Relaxed structures: CdZnCl4

In CdZnCl4, every Cd atom was replaced by Mg or Ca. Each began in the structure of CdZnCl4, and the atoms and the lattice relaxed within its symmetry.

CdZnCl4 (P2/m), relaxed in rVV10 (Quantum ESPRESSO):
{"group": "P2/m", "cell": {"a": 6.132, "b": 3.745, "c": 6.523, "beta": 110.12}, "sites": [["Cd", "1a", 0, 0, 0], ["Cl", "2m", 0.2444, 0, 0.7316], ["Cl", "2n", 0.2485, 0.5, 0.268], ["Zn", "1f", 0, 0.5, 0.5]]}

MgZnCl4 (P2/m), relaxed in PBE+D3(BJ) (VASP):
{"group": "P2/m", "cell": {"a": 6.197, "b": 3.584, "c": 6.199, "beta": 109.45}, "sites": [["Cl", "2m", 0.2354, 0, 0.742], ["Cl", "2n", 0.2361, 0.5, 0.2472], ["Mg", "1a", 0, 0, 0], ["Zn", "1f", 0, 0.5, 0.5]]}

MgZnCl4 (P2/m), relaxed in rVV10 (Quantum ESPRESSO):
{"group": "P2/m", "cell": {"a": 6.143, "b": 3.629, "c": 6.279, "beta": 109.95}, "sites": [["Cl", "2m", 0.24, 0, 0.7446], ["Cl", "2n", 0.2401, 0.5, 0.2479], ["Mg", "1a", 0, 0, 0], ["Zn", "1f", 0, 0.5, 0.5]]}

CaZnCl4 (P2/m), relaxed in rVV10 (Quantum ESPRESSO):
{"group": "P2/m", "cell": {"a": 6.102, "b": 3.854, "c": 6.654, "beta": 110.55}, "sites": [["Ca", "1a", 0, 0, 0], ["Cl", "2m", 0.2463, 0, 0.7258], ["Cl", "2n", 0.2457, 0.5, 0.2739], ["Zn", "1f", 0, 0.5, 0.5]]}

MgZnCl4 (P2/m), held on the lattice of CdZnCl4, relaxed in PBE+D3(BJ) (VASP):
{"group": "P2/m", "cell": {"a": 6.198, "b": 3.698, "c": 6.453, "beta": 109.69}, "sites": [["Cl", "2m", 0.228, 0, 0.7367], ["Cl", "2n", 0.2284, 0.5, 0.2433], ["Mg", "1a", 0, 0, 0], ["Zn", "1f", 0, 0.5, 0.5]]}

MgZnCl4 (P2/m), held on the lattice of CdZnCl4, relaxed in rVV10 (Quantum ESPRESSO):
{"group": "P2/m", "cell": {"a": 6.131, "b": 3.745, "c": 6.523, "beta": 110.12}, "sites": [["Cl", "2m", 0.2333, 0, 0.7392], ["Cl", "2n", 0.2329, 0.5, 0.2439], ["Mg", "1a", 0, 0, 0], ["Zn", "1f", 0, 0.5, 0.5]]}
